MgAl2Se2S2 (P-4)

MgAl2Se2S2 was modelled from MgAl2Se4 (I-4) by making a 2 + 2 superlattice of Se and S (001) planes.

The geometry is from HSE06 (VASP, 370 eV cutoff) under symmetry constraints. Single-point runs followed with v2-sregTM (VASP). Values from r2SCAN (VASP) and the machine-learned potential PET-OMAD-S follow a separate relaxation.

Computing times, on virtual CPUs of a shared AMD EPYC server
Method | k-points | One run
HSE06 (VASP) | 4×4×2 | 5.8 min on 8 CPUs
r2SCAN (VASP) | 4×4×2 | 3.2 min on 1 CPU
v2-sregTM (VASP) | 4×4×2 | 1.7 min on 1 CPU
TPSS (VASP) | 4×4×2 | 2.8 min on 1 CPU
B3LYP (VASP) | 3×3×1 | 2 min on 2 CPUs
HSE06+BSE (VASP) | 6×6×3 | 39 min on 16 CPUs
PET-OMAD-S | n/a | under 1 s on 1 CPU
One run is the wall time to compute the 14-atom cell from scratch, at fixed geometry with those k-points, plus any analysis of its bands, orbitals and charges, which differs between methods. Semilocal runs correct the energies, forces and stresses of HSE06 (VASP) for a coarse k-mesh, and a single run's time leaves them out. The time of a method with +BSE in its name includes its semilocal bands and screening, but not the run whose gap it borrows.

The formation energy's elemental references include the S8 molecule. v2-sregTM is a simplified and regularised form of Tao and Mo's meta-GGA. v2-sregTM typically makes a semiconductor's gap 0.9 eV too narrow.

Property | Method and value
Band gap (eV) | HSE06 gives 4.05, r2SCAN gives 3.51, v2-sregTM gives 3.21
Formation energy (eV/atom) | HSE06 gives −1.230, r2SCAN gives −1.286, PET-OMAD-S gives −1.066
Volume per atom (Å³) | HSE06 gives 23.78, r2SCAN gives 23.71, PET-OMAD-S gives 23.21
Bulk modulus (GPa) | PET-OMAD-S gives 37
Harmonic-mean electron mass (m_e) | r2SCAN gives 0.496, v2-sregTM gives 0.507
Harmonic-mean hole mass (m_e) | r2SCAN gives 1.32, v2-sregTM gives 1.37
Shear modulus (GPa) | PET-OMAD-S gives 20
Debye temperature from elasticity (K) | PET-OMAD-S gives 295

In HSE06 the valence edge is mainly Se p. Excitons were added by the Bethe-Salpeter equation (HSE06+BSE, in VASP), on PBEsol bands moved rigidly to the gap of HSE06. The equation's k-mesh and limited bands can put its refractive index 5% off, or 10% near the absorption edge. HSE06's gap is often 1 to 3 eV too narrow in a wide-gap crystal, and about 1 eV in a thin film, which puts the excitons too low by as much, and an index up to 15% too high. In HSE06+BSE, the mean refractive index at 589 nm is 2.43.

At 0 K, PBEsol in the program VASP finds no imaginary vibration at the zone centre.

data_MgAl2Se2S2
_symmetry_space_group_name_H-M 'P-4'
_symmetry_Int_Tables_number 81
_cell_length_a 5.656
_cell_length_b 5.656
_cell_length_c 10.407
_cell_angle_alpha 90
_cell_angle_beta 90
_cell_angle_gamma 90
loop_
_atom_site_label
_atom_site_fract_x
_atom_site_fract_y
_atom_site_fract_z
Mg1 0 0 0
Mg2 0.5 0.5 0.5
Al1 0.5 0.5 0
Al2 0 0 0.5
Al3 0 0.5 0.2606
S1 0.221 0.2476 0.3776
Se1 0.7319 0.259 0.1407